Computed properties of Mg3SnSe4 (I-42m)

The starting structure is a calculated one from the Alexandria database (agm003561352).

Method
Our DFT code relaxed the cell in r2SCAN, with our DFT code's soft PAW datasets, plane waves to 500 eV, Gaussian smearing of 0.02 eV. That geometry also served for the hybrid HSE06 (VASP). A copy was also relaxed with PBEsol (our DFT code) and the machine-learned potential PET-OMAD-S.

Computing times, on virtual CPUs of a shared AMD EPYC server
Method | k-points | One run
r2SCAN (our DFT code) | 5×5×5 | 51 s on 1 CPU
PBEsol (our DFT code) | 5×5×5 | 38 s on 1 CPU
rMS-RPBEl (VASP) | 5×5×5 | not given
r2SCAN+D3(BJ) (GPAW) | 5×5×5 | not given
HSE06 (VASP) | 3×3×3 | not given
HISS (our DFT code) | 3×3×3 | 77 s on 1 CPU
PET-OMAD-S | n/a | under 1 s on 1 CPU
One run is the wall time to compute the 8-atom cell from scratch, at fixed geometry with those k-points, plus any analysis of its bands, orbitals and charges, which differs between methods.

Structure
{"space_group": "I-42m (No. 121)", "abc_angstrom": [6.175, 6.175, 12.151], "angles": [90, 90, 90], "sites": [["Mg", "2a", 0, 0, 0], ["Mg", "4d", 0, 0.5, 0.25], ["Se", "8i", 0.2734, 0.2734, 0.3646], ["Sn", "2b", 0, 0, 0.5]]}

Mg has 4 Se at 2.57 to 2.60 Å; Sn has 4 Se at 2.90 Å.

Properties
Band gap (eV): r2SCAN gives 1.32, HSE06 gives 1.66, PBEsol gives 1.01
Formation energy (eV/atom): r2SCAN gives −1.093, PBEsol gives −0.906, PET-OMAD-S gives −0.908
Volume per atom (Å³): r2SCAN gives 28.96, PBEsol gives 28.67, PET-OMAD-S gives 28.72
Mean static permittivity: r2SCAN gives 10.0, PBEsol gives 10.5
Harmonic-mean hole mass (m_e): r2SCAN gives 0.74, PBEsol gives 0.71
Long-wavelength refractive index: r2SCAN gives 2.37, PBEsol gives 2.51
Highest TO phonon at Γ (cm⁻¹): r2SCAN gives 284, PBEsol gives 281, PET-OMAD-S gives 283

In r2SCAN the gap is indirect; the valence edge is mainly Se p and Sn s.

Stability
At 0 K, r2SCAN finds no imaginary vibration at the zone centre, though PBEsol finds almost no stiffness against one strain.